Relaxed structures: Be2ZnF6

Biaxial strain was applied to Be2ZnF6 in the (001) plane. Positive strain is tensile. Indices refer to the conventional cell of the ordered crystal (C222). The atoms and the rest of the lattice relaxed, so that the only stress is the imposed one.

Be2ZnF6 (C222), +0.8% biaxial strain in the (001) plane, relaxed in r2SCAN (VASP):
{"group": "C222", "cell": {"a": 5.04, "b": 9.435, "c": 5.646}, "sites": [["Be", "4k", 0.25, 0.25, 0.3418], ["F", "4h", 0, 0.2363, 0.5], ["F", "8l", 0.227, 0.3839, 0.186], ["Zn", "2b", 0, 0.5, 0]]}

Be2ZnF6 (C222), +0.8% biaxial strain in the (001) plane, relaxed in PBEsol (Quantum ESPRESSO):
{"group": "C222", "cell": {"a": 5.059, "b": 9.484, "c": 5.671}, "sites": [["Be", "4k", 0.25, 0.25, 0.3426], ["F", "4h", 0, 0.2335, 0.5], ["F", "8l", 0.2224, 0.3836, 0.1869], ["Zn", "2b", 0, 0.5, 0]]}

Be2ZnF6 (C222), +1.6% biaxial strain in the (001) plane, relaxed in r2SCAN (VASP):
{"group": "C222", "cell": {"a": 5.08, "b": 9.51, "c": 5.575}, "sites": [["Be", "4k", 0.25, 0.25, 0.3412], ["F", "4h", 0, 0.2367, 0.5], ["F", "8l", 0.2267, 0.3832, 0.1842], ["Zn", "2b", 0, 0.5, 0]]}

Be2ZnF6 (C222), +1.6% biaxial strain in the (001) plane, relaxed in PBEsol (Quantum ESPRESSO):
{"group": "C222", "cell": {"a": 5.099, "b": 9.559, "c": 5.605}, "sites": [["Be", "4k", 0.25, 0.25, 0.3422], ["F", "4h", 0, 0.2338, 0.5], ["F", "8l", 0.2219, 0.3829, 0.1855], ["Zn", "2b", 0, 0.5, 0]]}

Be2ZnF6 (C222), +2.4% biaxial strain in the (001) plane, relaxed in r2SCAN (VASP):
{"group": "C222", "cell": {"a": 5.12, "b": 9.585, "c": 5.508}, "sites": [["Be", "4k", 0.25, 0.25, 0.3407], ["F", "4h", 0, 0.2368, 0.5], ["F", "8l", 0.226, 0.3825, 0.1827], ["Zn", "2b", 0, 0.5, 0]]}

Be2ZnF6 (C222), +2.4% biaxial strain in the (001) plane, relaxed in PBEsol (Quantum ESPRESSO):
{"group": "C222", "cell": {"a": 5.139, "b": 9.634, "c": 5.538}, "sites": [["Be", "4k", 0.25, 0.25, 0.3418], ["F", "4h", 0, 0.234, 0.5], ["F", "8l", 0.2213, 0.3822, 0.184], ["Zn", "2b", 0, 0.5, 0]]}

Be2ZnF6 (C222), +2.4% biaxial strain in the (001) plane, other dimensions held, relaxed in r2SCAN (VASP):
{"group": "C222", "cell": {"a": 5.12, "b": 9.585, "c": 5.712}, "sites": [["Be", "4k", 0.25, 0.25, 0.3449], ["F", "4h", 0, 0.2311, 0.5], ["F", "8l", 0.2135, 0.3816, 0.1896], ["Zn", "2b", 0, 0.5, 0]]}

Be2ZnF6 (C222), +2.4% biaxial strain in the (001) plane, other dimensions held, relaxed in PBEsol (Quantum ESPRESSO):
{"group": "C222", "cell": {"a": 5.139, "b": 9.634, "c": 5.735}, "sites": [["Be", "4k", 0.25, 0.25, 0.3454], ["F", "4h", 0, 0.2293, 0.5], ["F", "8l", 0.2097, 0.3813, 0.1901], ["Zn", "2b", 0, 0.5, 0]]}
